Relaxed structures: TaWCo6

Biaxial strain was applied to TaWCo6 in the (001) plane. Positive strain is tensile. The atoms and the rest of the lattice relaxed, so that the only stress is the imposed one.

TaWCo6 (P4/mmm), -1.2% biaxial strain in the (001) plane, relaxed in PBEsol (VASP):
{"group": "P4/mmm", "cell": {"a": 3.525, "c": 7.214}, "sites": [["Co", "1c", 0.5, 0.5, 0], ["Co", "1d", 0.5, 0.5, 0.5], ["Co", "4i", 0, 0.5, 0.2443], ["Ta", "1b", 0, 0, 0.5], ["W", "1a", 0, 0, 0]]}

TaWCo6 (P4/mmm), -2.4% biaxial strain in the (001) plane, relaxed in PBEsol (VASP):
{"group": "P4/mmm", "cell": {"a": 3.482, "c": 7.296}, "sites": [["Co", "1c", 0.5, 0.5, 0], ["Co", "1d", 0.5, 0.5, 0.5], ["Co", "4i", 0, 0.5, 0.2444], ["Ta", "1b", 0, 0, 0.5], ["W", "1a", 0, 0, 0]]}

TaWCo6 (P4/mmm), -3.6% biaxial strain in the (001) plane, relaxed in PBEsol (VASP):
{"group": "P4/mmm", "cell": {"a": 3.44, "c": 7.382}, "sites": [["Co", "1c", 0.5, 0.5, 0], ["Co", "1d", 0.5, 0.5, 0.5], ["Co", "4i", 0, 0.5, 0.2445], ["Ta", "1b", 0, 0, 0.5], ["W", "1a", 0, 0, 0]]}

TaWCo6 (P4/mmm), -3.6% biaxial strain in the (001) plane, other dimensions held, relaxed in PBEsol (VASP):
{"group": "P4/mmm", "cell": {"a": 3.44, "c": 7.134}, "sites": [["Co", "1c", 0.5, 0.5, 0], ["Co", "1d", 0.5, 0.5, 0.5], ["Co", "4i", 0, 0.5, 0.2451], ["Ta", "1b", 0, 0, 0.5], ["W", "1a", 0, 0, 0]]}
